Relaxed structures: Cd5Hg2ZnS8

One point defect at a time was put into Cd5Hg2ZnS8: Hg-on-Cd antisite (site 3 of 5); Hg-on-Cd antisite (site 4 of 5); Cd interstitial. The perfect cell has 32 atoms. Its lattice was held, and the atoms relaxed.

Cd5Hg2ZnS8 (P1), relaxed in HSE06:
32
Lattice="-7.6264 -2.0624 -0.0062 0 -8.2497 0.0003 0.8971 2.062 12.6396" pbc="T T T"
Zn -4.125 -8.25 0.539
Zn -4.125 -4.125 0.539
Hg -0.644 -6.188 1.001
Hg -0.644 -2.063 1.001
S -0.378 -4.125 2.475
S -0.378 0 2.475
S -4.432 -8.249 2.874
S -4.432 -4.125 2.873
Cd -5.732 -6.187 3.597
Cd -5.732 -2.062 3.597
Cd -2.24 -8.25 4.18
Cd -2.24 -4.125 4.179
S -2.07 -6.187 5.647
S -2.07 -2.063 5.647
S -6.157 -6.187 6.118
S -6.157 -2.062 6.118
Cd 0.172 -6.187 6.86
Cd 0.172 -2.063 6.86
Cd -3.938 -6.188 7.356
Cd -3.938 -2.063 7.356
S -3.76 -4.125 8.812
S -3.76 -0.001 8.812
S -0.178 -6.187 9.395
S -0.178 -2.063 9.395
Hg -1.536 -4.125 10.078
Hg -1.536 0 10.078
Cd -5.553 -4.125 10.601
Cd -5.553 -0.001 10.601
S -5.325 -6.188 12.064
S -5.325 -2.063 12.064
S -2.087 -4.125 12.589
S -2.087 0 12.589

Cd5Hg2ZnS8 (P1), relaxed in PBEsol:
32
Lattice="-7.5538 -2.0399 -0.0105 0.0009 -8.1628 0.0009 0.8959 2.0392 12.5118" pbc="T T T"
Zn -4.086 -8.162 0.532
Zn -4.087 -4.081 0.532
Hg -0.649 -6.123 0.983
Hg -0.65 -2.042 0.983
S -0.368 -4.082 2.453
S -0.369 -0.001 2.453
S -4.38 -8.162 2.838
S -4.38 -4.081 2.837
Cd -5.67 -6.121 3.554
Cd -5.671 -2.04 3.554
Cd -2.214 -8.163 4.138
Cd -2.215 -4.082 4.138
S -2.044 -6.123 5.592
S -2.044 -2.041 5.592
S -6.095 -6.122 6.047
S -6.095 -2.04 6.046
Cd 0.176 -6.123 6.793
Cd 0.175 -2.041 6.792
Cd -3.901 -6.123 7.276
Cd -3.902 -2.042 7.275
S -3.72 -4.082 8.717
S -3.721 -0.001 8.717
S -0.16 -6.122 9.301
S -0.16 -2.041 9.301
Hg -1.516 -4.082 9.976
Hg -1.516 0 9.976
Cd -5.491 -4.083 10.494
Cd -5.491 -0.001 10.494
S -5.26 -6.123 11.945
S -5.26 -2.042 11.944
S -2.078 -4.082 12.467
S -2.078 -0.001 12.466

Cd5Hg2ZnS8 (P1), relaxed in r2SCAN:
32
Lattice="-7.622 -2.0581 -0.0065 0.0001 -8.2325 0.0004 0.8973 2.0575 12.6255" pbc="T T T"
Zn -4.129 -8.232 0.545
Zn -4.129 -4.116 0.544
Hg -0.663 -6.175 0.985
Hg -0.663 -2.059 0.985
S -0.371 -4.117 2.473
S -0.371 0 2.473
S -4.419 -8.232 2.862
S -4.419 -4.116 2.862
Cd -5.721 -6.174 3.585
Cd -5.721 -2.058 3.585
Cd -2.232 -8.233 4.174
Cd -2.232 -4.117 4.173
S -2.065 -6.175 5.643
S -2.065 -2.058 5.643
S -6.153 -6.174 6.102
S -6.153 -2.058 6.102
Cd 0.175 -6.174 6.856
Cd 0.175 -2.058 6.856
Cd -3.938 -6.175 7.342
Cd -3.938 -2.059 7.342
S -3.764 -4.117 8.799
S -3.764 -0.001 8.798
S -0.166 -6.174 9.388
S -0.166 -2.058 9.388
Hg -1.539 -4.116 10.071
Hg -1.54 0 10.07
Cd -5.543 -4.117 10.598
Cd -5.544 -0.001 10.598
S -5.309 -6.175 12.06
S -5.309 -2.059 12.06
S -2.113 -4.117 12.584
S -2.113 0 12.584

A neutral Hg-on-Cd antisite (site 3 of 5) in Cd5Hg2ZnS8 (P1), 32-atom cell, relaxed in HSE06:
32
Lattice="-7.6264 -2.0624 -0.0062 0 -8.2497 0.0003 0.8971 2.062 12.6396" pbc="T T T"
Zn -4.124 -8.25 0.539
Zn -4.124 -4.124 0.54
Hg -0.644 -6.189 1.002
Hg -0.642 -2.062 1
S -0.38 -4.125 2.472
S -0.379 -0.001 2.475
S -4.434 -8.25 2.872
S -4.432 -4.124 2.874
Cd -5.732 -6.187 3.59
Cd -5.734 -2.063 3.597
Cd -2.244 -8.252 4.176
Cd -2.241 -4.123 4.179
S -2.064 -6.189 5.638
S -2.072 -2.061 5.645
S -6.178 -6.187 6.107
S -6.158 -2.063 6.118
Cd 0.169 -6.192 6.865
Cd 0.168 -2.058 6.862
Hg -3.952 -6.188 7.352
Cd -3.939 -2.063 7.351
S -3.753 -4.117 8.819
S -3.754 -0.009 8.819
S -0.174 -6.188 9.398
S -0.173 -2.062 9.396
Hg -1.528 -4.126 10.081
Hg -1.529 0.001 10.082
Cd -5.55 -4.127 10.603
Cd -5.551 0 10.603
S -5.325 -6.188 12.065
S -5.323 -2.063 12.065
S -2.087 -4.125 12.591
S -2.086 0 12.591

A neutral Hg-on-Cd antisite (site 3 of 5) in Cd5Hg2ZnS8 (P1), 32-atom cell, relaxed in PBEsol:
32
Lattice="-7.5538 -2.0399 -0.0105 0.0009 -8.1628 0.0009 0.8959 2.0392 12.5118" pbc="T T T"
Zn -4.086 -8.162 0.531
Zn -4.085 -4.08 0.533
Hg -0.649 -6.124 0.984
Hg -0.649 -2.041 0.981
S -0.37 -4.081 2.449
S -0.369 -0.001 2.452
S -4.383 -8.163 2.836
S -4.379 -4.079 2.838
Cd -5.67 -6.121 3.544
Cd -5.673 -2.041 3.554
Cd -2.218 -8.166 4.133
Cd -2.213 -4.08 4.137
S -2.037 -6.124 5.581
S -2.048 -2.039 5.59
S -6.122 -6.121 6.032
S -6.096 -2.041 6.047
Cd 0.172 -6.129 6.798
Cd 0.169 -2.035 6.794
Hg -3.92 -6.123 7.272
Cd -3.903 -2.042 7.272
S -3.711 -4.071 8.728
S -3.714 -0.012 8.728
S -0.156 -6.123 9.304
S -0.153 -2.041 9.302
Hg -1.506 -4.082 9.981
Hg -1.507 -0.001 9.98
Cd -5.486 -4.083 10.498
Cd -5.489 -0.001 10.497
S -5.259 -6.123 11.945
S -5.258 -2.042 11.947
S -2.077 -4.082 12.469
S -2.078 0 12.468

A neutral Hg-on-Cd antisite (site 3 of 5) in Cd5Hg2ZnS8 (P1), 32-atom cell, relaxed in r2SCAN:
32
Lattice="-7.622 -2.0581 -0.0065 0.0001 -8.2325 0.0004 0.8973 2.0575 12.6255" pbc="T T T"
Zn -4.127 -8.233 0.544
Zn -4.126 -4.116 0.546
Hg -0.662 -6.176 0.986
Hg -0.662 -2.058 0.983
S -0.373 -4.116 2.469
S -0.372 -0.001 2.472
S -4.421 -8.234 2.861
S -4.418 -4.114 2.863
Cd -5.721 -6.173 3.574
Cd -5.724 -2.059 3.586
Cd -2.236 -8.235 4.169
Cd -2.231 -4.114 4.173
S -2.058 -6.177 5.632
S -2.068 -2.057 5.641
S -6.183 -6.174 6.086
S -6.153 -2.058 6.103
Cd 0.17 -6.181 6.862
Cd 0.169 -2.052 6.859
Hg -3.96 -6.175 7.338
Cd -3.939 -2.059 7.337
S -3.755 -4.104 8.81
S -3.756 -0.013 8.81
S -0.161 -6.175 9.392
S -0.159 -2.058 9.39
Hg -1.53 -4.117 10.074
Hg -1.53 0.001 10.074
Cd -5.539 -4.118 10.602
Cd -5.54 0 10.602
S -5.308 -6.175 12.062
S -5.307 -2.059 12.063
S -2.112 -4.117 12.586
S -2.112 0 12.585

A neutral Hg-on-Cd antisite (site 4 of 5) in Cd5Hg2ZnS8 (P1), 32-atom cell, relaxed in HSE06:
32
Lattice="-7.6264 -2.0624 -0.0062 0 -8.2497 0.0003 0.8971 2.062 12.6396" pbc="T T T"
Zn -4.128 -8.247 0.534
Zn -4.127 -4.127 0.535
Hg -0.648 -6.19 0.999
Hg -0.647 -2.061 0.998
S -0.389 -4.125 2.468
S -0.379 0 2.473
S -4.424 -8.26 2.869
S -4.424 -4.114 2.87
Hg -5.73 -6.187 3.594
Cd -5.738 -2.062 3.599
Cd -2.237 -8.249 4.182
Cd -2.238 -4.126 4.187
S -2.068 -6.188 5.649
S -2.069 -2.062 5.649
S -6.158 -6.187 6.13
S -6.156 -2.063 6.118
Cd 0.173 -6.19 6.862
Cd 0.172 -2.06 6.861
Cd -3.934 -6.188 7.357
Cd -3.938 -2.063 7.357
S -3.759 -4.125 8.812
S -3.759 -0.001 8.812
S -0.178 -6.188 9.396
S -0.177 -2.062 9.396
Hg -1.534 -4.125 10.076
Hg -1.536 0 10.079
Cd -5.553 -4.126 10.601
Cd -5.553 -0.001 10.601
S -5.329 -6.188 12.063
S -5.327 -2.063 12.063
S -2.09 -4.126 12.586
S -2.09 0 12.588

A neutral Hg-on-Cd antisite (site 4 of 5) in Cd5Hg2ZnS8 (P1), 32-atom cell, relaxed in PBEsol:
32
Lattice="-7.5538 -2.0399 -0.0105 0.0009 -8.1628 0.0009 0.8959 2.0392 12.5118" pbc="T T T"
Zn -4.089 -8.161 0.526
Zn -4.087 -4.082 0.527
Hg -0.655 -6.126 0.98
Hg -0.654 -2.039 0.979
S -0.383 -4.082 2.444
S -0.369 -0.001 2.45
S -4.368 -8.176 2.832
S -4.369 -4.067 2.832
Hg -5.667 -6.122 3.551
Cd -5.675 -2.04 3.555
Cd -2.208 -8.163 4.141
Cd -2.212 -4.082 4.147
S -2.042 -6.124 5.595
S -2.042 -2.04 5.596
S -6.094 -2.04 6.046
S -6.097 -6.122 6.064
Cd 0.176 -6.126 6.796
Cd 0.176 -2.038 6.796
Cd -3.897 -6.123 7.279
Cd -3.901 -2.042 7.276
S -3.721 -4.081 8.718
S -3.722 -0.002 8.718
S -0.161 -6.123 9.304
S -0.16 -2.04 9.303
Hg -1.515 -4.081 9.974
Hg -1.517 -0.001 9.975
Cd -5.49 -4.082 10.495
Cd -5.491 -0.002 10.495
S -5.263 -6.123 11.944
S -5.262 -2.042 11.945
S -2.082 -4.083 12.463
S -2.082 0 12.463

A neutral Hg-on-Cd antisite (site 4 of 5) in Cd5Hg2ZnS8 (P1), 32-atom cell, relaxed in r2SCAN:
32
Lattice="-7.622 -2.0581 -0.0065 0.0001 -8.2325 0.0004 0.8973 2.0575 12.6255" pbc="T T T"
Zn -4.131 -8.231 0.538
Zn -4.129 -4.117 0.539
Hg -0.667 -6.179 0.982
Hg -0.666 -2.055 0.98
S -0.39 -4.117 2.463
S -0.372 -0.001 2.471
S -4.406 -8.247 2.856
S -4.406 -4.101 2.857
Hg -5.721 -6.174 3.577
Cd -5.728 -2.058 3.588
Cd -2.227 -8.231 4.177
Cd -2.23 -4.118 4.185
S -2.062 -6.177 5.647
S -2.063 -2.057 5.647
S -6.155 -6.174 6.119
S -6.151 -2.058 6.103
Cd 0.176 -6.178 6.859
Cd 0.176 -2.055 6.858
Cd -3.934 -6.175 7.344
Cd -3.938 -2.059 7.344
S -3.763 -4.116 8.8
S -3.764 -0.001 8.8
S -0.166 -6.175 9.391
S -0.165 -2.057 9.39
Hg -1.538 -4.116 10.068
Hg -1.54 -0.001 10.069
Cd -5.543 -4.117 10.599
Cd -5.543 -0.001 10.599
S -5.313 -6.175 12.06
S -5.311 -2.059 12.061
S -2.117 -4.118 12.58
S -2.116 0.001 12.58

A neutral Cd interstitial in Cd5Hg2ZnS8 (P1), 32-atom cell, relaxed in HSE06:
33
Lattice="-7.6264 -2.0624 -0.0062 0 -8.2497 0.0003 0.8971 2.062 12.6396" pbc="T T T"
S -3.063 -6.285 0.066
S -3.013 -1.922 0.093
Zn -4.23 -8.246 0.64
Zn -4.093 -4.086 0.63
Cd -0.555 -2.002 1.182
Hg -0.615 -6.29 1.255
S -0.334 -4.108 2.664
S -0.331 -0.03 2.68
S -4.43 -8.227 2.982
S -4.4 -4.127 2.963
Cd -5.691 -6.177 3.72
Cd -5.629 -2.052 3.724
Cd -2.277 -8.226 4.296
Cd -2.234 -4.145 4.287
S -2.093 -2.058 5.694
S -2.041 -6.189 5.764
S -6.101 -6.216 6.216
S -6.099 -2.044 6.204
Cd 0.203 -2.067 6.745
Cd 0.206 -6.194 6.952
Cd -3.909 -6.195 7.462
Cd -3.893 -2.057 7.457
S -3.694 -4.125 8.887
S -3.733 -0.004 8.908
S -0.144 -2.059 9.223
S -0.127 -6.203 9.486
Hg -1.477 -4.159 10.142
Hg -1.517 0.014 10.148
Cd -5.477 -4.116 10.624
Cd -5.504 -0.012 10.711
S -5.361 -6.209 12.144
Hg -0.33 -2.078 12.093
S -5.254 -2.045 12.166

A neutral Cd interstitial in Cd5Hg2ZnS8 (P1), 32-atom cell, relaxed in PBEsol:
33
Lattice="-7.5538 -2.0399 -0.0105 0.0009 -8.1628 0.0009 0.8959 2.0392 12.5118" pbc="T T T"
S -3.062 -6.224 0.073
S -2.999 -1.886 0.107
Zn -4.218 -8.158 0.638
Zn -4.031 -4.036 0.611
Hg -0.654 -6.235 1.23
Cd -0.562 -1.98 1.165
S -0.33 -4.068 2.626
S -0.317 -0.035 2.66
S -4.379 -8.132 2.946
S -4.347 -4.083 2.917
Cd -5.635 -6.105 3.671
Cd -5.56 -2.03 3.675
Cd -2.211 -4.104 4.24
Cd -2.249 -8.136 4.253
S -2.072 -2.039 5.636
S -2.013 -6.121 5.712
S -6.029 -6.156 6.144
S -6.027 -2.015 6.131
Cd 0.215 -2.045 6.642
Cd 0.21 -6.13 6.889
Cd -3.865 -6.134 7.394
Cd -3.853 -2.04 7.387
S -3.644 -4.084 8.804
S -3.689 -0.01 8.828
S -0.108 -2.035 9.106
S -0.106 -6.141 9.395
Hg -1.437 -4.097 10.046
Hg -1.484 -0.002 10.058
Cd -5.429 -4.071 10.512
Cd -5.445 -0.02 10.612
S -5.32 -6.138 12.026
Hg -0.346 -2.051 11.958
S -5.191 -2.035 12.055

A neutral Cd interstitial in Cd5Hg2ZnS8 (P1), 32-atom cell, relaxed in r2SCAN:
33
Lattice="-7.622 -2.0581 -0.0065 0.0001 -8.2325 0.0004 0.8973 2.0575 12.6255" pbc="T T T"
S -3.099 -6.275 0.074
S -3.036 -1.906 0.111
Zn -4.246 -8.228 0.644
Zn -4.086 -4.073 0.627
Cd -0.571 -2.002 1.17
Hg -0.663 -6.285 1.253
S -0.331 -4.097 2.663
S -0.322 -0.04 2.681
S -4.385 -4.118 2.945
S -4.418 -8.204 2.968
Cd -5.681 -6.16 3.705
Cd -5.612 -2.046 3.707
Cd -2.271 -8.204 4.29
Cd -2.231 -4.139 4.284
S -2.094 -2.053 5.688
S -2.034 -6.175 5.766
S -6.087 -6.208 6.199
S -6.084 -2.032 6.185
Cd 0.213 -2.06 6.704
Cd 0.211 -6.182 6.952
Cd -3.905 -6.185 7.459
Cd -3.89 -2.057 7.452
S -3.692 -4.118 8.884
S -3.734 -0.008 8.905
S -0.119 -2.055 9.183
S -0.11 -6.195 9.483
Hg -1.464 -4.14 10.131
Hg -1.513 0.003 10.149
Cd -5.483 -4.107 10.618
Cd -5.493 -0.01 10.716
S -5.361 -6.191 12.147
Hg -0.339 -2.075 12.072
S -5.241 -2.044 12.166
